Relaxed structures: ScYAsSb

In ScYAsSb, a fraction x of the Sb atoms was replaced by Bi. Every composition used one cell of 16 atoms with 4 of these sites, and the atoms and the lattice relaxed.

Sc4Y4As4BiSb3 (R3m), relaxed in PBEsol:
{"group": "R3m", "cell": {"a": 8.136, "c": 20.263}, "sites": [["As", "3a", 0, 0, 0.2397], ["As", "9b", 0.1667, 0.3334, 0.5727], ["Bi", "3a", 0, 0, 0.75], ["Sb", "9b", 0.1668, 0.3337, 0.0828], ["Sc", "3a", 0, 0, 0.5007], ["Sc", "9b", 0.1685, 0.3371, 0.8347], ["Y", "3a", 0, 0, 0.9877], ["Y", "9b", 0.0017, 0.5008, 0.9869]]}

Sc4Y4As4BiSb3 (R3m), relaxed in HSE06:
{"group": "R3m", "cell": {"a": 8.238, "c": 20.422}, "sites": [["As", "3a", 0, 0, 0.2602], ["As", "9b", 0.1667, 0.3334, 0.5937], ["Bi", "3a", 0, 0, 0.7501], ["Sb", "9b", 0.0002, 0.5001, 0.7505], ["Sc", "3a", 0, 0, 0.9999], ["Sc", "9b", 0.0033, 0.5016, 0.9993], ["Y", "3a", 0, 0, 0.5119], ["Y", "9b", 0.1674, 0.3348, 0.8459]]}

Sc2Y2As2BiSb (Pm), relaxed in r2SCAN:
{"group": "Pm", "cell": {"a": 7.164, "b": 4.136, "c": 7.252, "beta": 109.22}, "sites": [["As", "1a", 0.2601, 0, 0.7803], ["As", "1b", 0.7603, 0.5, 0.7808], ["Bi", "1a", 0.7504, 0, 0.2506], ["Sb", "1b", 0.2505, 0.5, 0.252], ["Sc", "1a", 0.0026, 0, 0.9976], ["Sc", "1b", 0.4951, 0.5, 0.9956], ["Y", "1a", 0.5113, 0, 0.5384], ["Y", "1b", 0.0149, 0.5, 0.5403]]}

Sc2Y2As2BiSb (Pm), relaxed in PBEsol:
{"group": "Pm", "cell": {"a": 7.059, "b": 4.073, "c": 7.183, "beta": 109.1}, "sites": [["As", "1a", 0.2605, 0, 0.7811], ["As", "1b", 0.7605, 0.5, 0.782], ["Bi", "1a", 0.7505, 0, 0.2504], ["Sb", "1b", 0.2503, 0.5, 0.252], ["Sc", "1a", 0.0023, 0, 0.9957], ["Sc", "1b", 0.494, 0.5, 0.9935], ["Y", "1a", 0.5114, 0, 0.5393], ["Y", "1b", 0.0156, 0.5, 0.5417]]}

Sc2Y2As2BiSb (Pm), relaxed in HSE06:
{"group": "Pm", "cell": {"a": 7.149, "b": 4.127, "c": 7.235, "beta": 109.22}, "sites": [["As", "1a", 0.2602, 0, 0.7806], ["As", "1b", 0.7604, 0.5, 0.7812], ["Bi", "1a", 0.7504, 0, 0.2506], ["Sb", "1b", 0.2504, 0.5, 0.2519], ["Sc", "1a", 0.0026, 0, 0.998], ["Sc", "1b", 0.4954, 0.5, 0.996], ["Y", "1a", 0.5111, 0, 0.5377], ["Y", "1b", 0.0146, 0.5, 0.5396]]}

Sc4Y4As4Bi3Sb (R3m), relaxed in PBEsol:
{"group": "R3m", "cell": {"a": 8.16, "c": 20.467}, "sites": [["As", "3a", 0, 0, 0.7607], ["As", "9b", 0.1667, 0.3335, 0.0938], ["Bi", "9b", 0.1669, 0.3337, 0.5836], ["Sb", "3a", 0, 0, 0.2508], ["Sc", "3a", 0, 0, 0.497], ["Sc", "9b", 0.1686, 0.3372, 0.8311], ["Y", "3a", 0, 0, 0.0147], ["Y", "9b", 0.0017, 0.5008, 0.0139]]}

Sc4Y4As4Bi3Sb (R3m), relaxed in HSE06:
{"group": "R3m", "cell": {"a": 8.27, "c": 20.567}, "sites": [["As", "3a", 0, 0, 0.7604], ["As", "9b", 0.1667, 0.3333, 0.0936], ["Bi", "9b", 0.1668, 0.3336, 0.5837], ["Sb", "3a", 0, 0, 0.2507], ["Sc", "3a", 0, 0, 0.498], ["Sc", "9b", 0.1683, 0.3367, 0.832], ["Y", "3a", 0, 0, 0.0139], ["Y", "9b", 0.0014, 0.5007, 0.0132]]}

ScYAsBi (R3m), relaxed in r2SCAN:
{"group": "R3m", "cell": {"a": 4.15, "c": 20.713}, "sites": [["As", "3a", 0, 0, 0.7399], ["Bi", "3a", 0, 0, 0.2495], ["Sc", "3a", 0, 0, 0.0022], ["Y", "3a", 0, 0, 0.4858]]}

ScYAsBi (R3m), relaxed in PBEsol:
{"group": "R3m", "cell": {"a": 4.085, "c": 20.58}, "sites": [["As", "3a", 0, 0, 0.2605], ["Bi", "3a", 0, 0, 0.7505], ["Sc", "3a", 0, 0, 0.9969], ["Y", "3a", 0, 0, 0.5148]]}

ScYAsBi (R3m), relaxed in HSE06:
{"group": "R3m", "cell": {"a": 4.142, "c": 20.647}, "sites": [["As", "3a", 0, 0, 0.2603], ["Bi", "3a", 0, 0, 0.7504], ["Sc", "3a", 0, 0, 0.998], ["Y", "3a", 0, 0, 0.5139]]}
